W2SeTe3 (C2/m)

The starting structure is that of WTe2 (P6_3/mmc), with 1/4 of the Te replaced by Se in one ordered arrangement.

We optimised the atoms and lattice with plane-wave rev-vdW-DF2 in VASP, keeping the symmetry. We then ran the hybrid HSE06@PBE (GPAW) and GLLB-SC (GPAW) on the result.

Computing times, on virtual CPUs of a shared server
Method | k-points | One run
rev-vdW-DF2 (VASP) | 8×5×8 | not given
GLLB-SC (GPAW) | 8×5×8 | 21 min on 4 CPUs
HSE06@PBE (GPAW) | 4×3×4 | 20 min on 8 CPUs
One run is the wall time to compute the 12-atom cell from scratch, at fixed geometry with those k-points, plus any analysis of its bands, orbitals and charges, which differs between methods.

The HSE06@PBE k-mesh misses a band edge, which was reached by a step of 0.14 eV along the rev-vdW-DF2 bands. Spin-orbit coupling is left out of the properties listed below, though the crystal holds Te and W. In rev-vdW-DF2, the conduction edge lies off the points of symmetry and was only roughly located, which at times puts the electron mass 10% or more off.

Property | Method and value
Band gap (eV) | rev-vdW-DF2 gives 0.76, HSE06@PBE gives 1.22, GLLB-SC gives 1.20
Formation energy (eV/atom) | rev-vdW-DF2 gives −0.162
Volume per atom (Å³) | rev-vdW-DF2 gives 24.36
Harmonic-mean electron mass (m_e) | rev-vdW-DF2 gives 0.471, GLLB-SC gives 0.494
Harmonic-mean hole mass (m_e) | rev-vdW-DF2 gives 1.62

In rev-vdW-DF2 the gap is indirect; the valence edge is mainly W d; the conduction edge is mainly W d.

The crystal is monoclinic (C2/m). Its primitive cell in POSCAR format:
W2SeTe3
1.0
0 3.4764 0
-1.1825 0 5.8984
13.0752 -1.7382 5.892
Se Te W
2 6 4
Direct
0.3142 0.0295 0.6283
0.6858 0.9705 0.3717
0.1931 0.4596 0.3862
0.4399 0.8957 0.8797
0.0626 0.5996 0.1253
0.8069 0.5404 0.6138
0.9374 0.4004 0.8747
0.5601 0.1043 0.1203
0.8725 0.8093 0.7449
0.6278 0.7051 0.2555
0.3722 0.2949 0.7445
0.1275 0.1907 0.2551